Computed properties of FeCuIn4 (P6/mmm)

FeCuIn4 was derived from CoCuZn4 (P6/mmm; itself made from Li2Pd by substitution) by replacing Co by Ni, then replacing Ni by Fe, then replacing Zn by In.

How was it computed?
The geometry is from PBE (VASP, 520 eV cutoff) under symmetry constraints. Single-point runs followed with LDA (GPAW). Values from the machine-learned potential PET-OMat-S follow a separate relaxation.

Computing times, on virtual CPUs of a shared server
Method | k-points | One run
PBE (VASP) | 9×9×6 | not given
LDA (GPAW) | 9×9×6 | 5.4 min on 6 CPUs
PET-OMat-S | n/a | under 1 s on 1 CPU
One run is the wall time to compute the 6-atom cell from scratch, at fixed geometry with those k-points, plus any analysis of its bands, orbitals and charges, which differs between methods.

A machine-learned potential finds that this structure, once disturbed, distorts and gains at least 337 meV per atom. The density of states is a broadened average over interpolated bands, and can be 20% or more from the value at the Fermi level itself. The spins were started parallel, and another order may lie lower.

Where are the atoms?
data_FeCuIn4
_symmetry_space_group_name_H-M 'P6/mmm'
_symmetry_Int_Tables_number 191
_cell_length_a 5.055
_cell_length_b 5.055
_cell_length_c 5.847
_cell_angle_alpha 90
_cell_angle_beta 90
_cell_angle_gamma 120
loop_
_atom_site_label
_atom_site_fract_x
_atom_site_fract_y
_atom_site_fract_z
Fe1 0 0 0
Cu1 0 0 0.5
In1 0.3333 0.6667 0.2497

What does the calculation predict?
Method | Formation energy (eV/atom) | Spin moment per atom (μB) | Volume per atom (Å³) | Density of states at E_F (states/eV per atom)
PBE | 0.467 | 0.45 | 21.57 | 1.05
PET-OMat-S | 0.440 | n/a | 21.29 | n/a
LDA | n/a | 0.44 | n/a | 1.14

It has no band gap in PBE, and the states at the Fermi level are mainly Fe d.

What is known of its stability?
At 0 K, PET-OMat-S finds it unstable, with imaginary vibration at the zone centre (down to 53i cm⁻¹). In PBE it is unstable against its elements.